Relaxed structures: K2SCl6

In K2SCl6, every Cl atom was replaced by F or Br. Each began in the structure of K2SCl6, and the atoms and the lattice relaxed within its symmetry.

K2SCl6 (Fm-3m), relaxed in WC (GPAW):
{"group": "Fm-3m", "cell": {"a": 9.683}, "sites": [["Cl", "24e", 0, 0, 0.2389], ["K", "8c", 0.25, 0.25, 0.25], ["S", "4a", 0, 0, 0]]}

K2SF6 (Fm-3m), unstable to distortion according to a learned potential, relaxed in PBEsol (Quantum ESPRESSO):
{"group": "Fm-3m", "cell": {"a": 8.212}, "sites": [["F", "24e", 0, 0, 0.2258], ["K", "8c", 0.25, 0.25, 0.25], ["S", "4a", 0, 0, 0]]}

K2SF6 (Fm-3m), unstable to distortion according to a learned potential, relaxed in r2SCAN (VASP):
{"group": "Fm-3m", "cell": {"a": 8.148}, "sites": [["F", "24e", 0, 0, 0.2281], ["K", "8c", 0.25, 0.25, 0.25], ["S", "4a", 0, 0, 0]]}

K2SF6 (Fm-3m), unstable to distortion according to a learned potential, relaxed in WC (GPAW):
{"group": "Fm-3m", "cell": {"a": 8.257}, "sites": [["F", "24e", 0, 0, 0.2251], ["K", "8c", 0.25, 0.25, 0.25], ["S", "4a", 0, 0, 0]]}

K2SBr6 (Fm-3m), held on the lattice of K2SCl6, relaxed in HSE06 (VASP):
{"group": "Fm-3m", "cell": {"a": 9.858}, "sites": [["Br", "24e", 0, 0, 0.247], ["K", "8c", 0.25, 0.25, 0.25], ["S", "4a", 0, 0, 0]]}

K2SBr6 (Fm-3m), held on the lattice of K2SCl6, relaxed in PBEsol (Quantum ESPRESSO):
{"group": "Fm-3m", "cell": {"a": 9.651}, "sites": [["Br", "24e", 0, 0, 0.252], ["K", "8c", 0.25, 0.25, 0.25], ["S", "4a", 0, 0, 0]]}

K2SBr6 (Fm-3m), held on the lattice of K2SCl6, relaxed in r2SCAN (VASP):
{"group": "Fm-3m", "cell": {"a": 9.732}, "sites": [["Br", "24e", 0, 0, 0.251], ["K", "8c", 0.25, 0.25, 0.25], ["S", "4a", 0, 0, 0]]}

K2SBr6 (Fm-3m), held on the lattice of K2SCl6, relaxed in WC (GPAW):
{"group": "Fm-3m", "cell": {"a": 9.683}, "sites": [["Br", "24e", 0, 0, 0.2522], ["K", "8c", 0.25, 0.25, 0.25], ["S", "4a", 0, 0, 0]]}
